Relaxed structures: CaCO3

Hydrostatic pressure was applied to CaCO3. The atoms and the lattice relaxed at each pressure.

CaCO3 (Ama2), at 2.5 GPa, relaxed in PBE (VASP):
{"group": "Ama2", "cell": {"a": 8.528, "b": 6.337, "c": 4.545}, "sites": [["C", "4b", 0.25, 0.3567, 0.5555], ["Ca", "4a", 0, 0, 0.4948], ["O", "4b", 0.25, 0.3926, 0.8355], ["O", "8c", 0.1162, 0.3363, 0.4219]]}

CaCO3 (Ama2), at 2.5 GPa, relaxed in LDA (SIESTA):
{"group": "Ama2", "cell": {"a": 8.513, "b": 5.899, "c": 4.328}, "sites": [["C", "4b", 0.25, 0.3585, 0.5614], ["Ca", "4a", 0, 0, 0.4661], ["O", "4b", 0.25, 0.3728, 0.8585], ["O", "8c", 0.1153, 0.3499, 0.4218]]}

CaCO3 (Ama2), at 5 GPa, relaxed in PBE (VASP):
{"group": "Ama2", "cell": {"a": 8.545, "b": 6.146, "c": 4.485}, "sites": [["C", "4b", 0.25, 0.3577, 0.5572], ["Ca", "4a", 0, 0, 0.486], ["O", "4b", 0.25, 0.3837, 0.8429], ["O", "8c", 0.1164, 0.3422, 0.4217]]}

CaCO3 (Ama2), at 5 GPa, relaxed in LDA (SIESTA):
{"group": "Ama2", "cell": {"a": 8.52, "b": 5.759, "c": 4.278}, "sites": [["C", "4b", 0.25, 0.3591, 0.5631], ["Ca", "4a", 0, 0, 0.4583], ["O", "4b", 0.25, 0.3653, 0.8637], ["O", "8c", 0.1155, 0.3552, 0.4222]]}

CaCO3 (Ama2), at 10 GPa, relaxed in PBE (VASP):
{"group": "Ama2", "cell": {"a": 8.581, "b": 5.849, "c": 4.37}, "sites": [["C", "4b", 0.25, 0.3596, 0.5609], ["Ca", "4a", 0, 0, 0.4688], ["O", "4b", 0.25, 0.3699, 0.8552], ["O", "8c", 0.1169, 0.3529, 0.4224]]}

CaCO3 (Ama2), at 10 GPa, relaxed in LDA (SIESTA):
{"group": "Ama2", "cell": {"a": 8.525, "b": 5.553, "c": 4.203}, "sites": [["C", "4b", 0.25, 0.3609, 0.5652], ["Ca", "4a", 0, 0, 0.4493], ["O", "4b", 0.25, 0.3579, 0.8703], ["O", "8c", 0.1158, 0.3627, 0.4224]]}
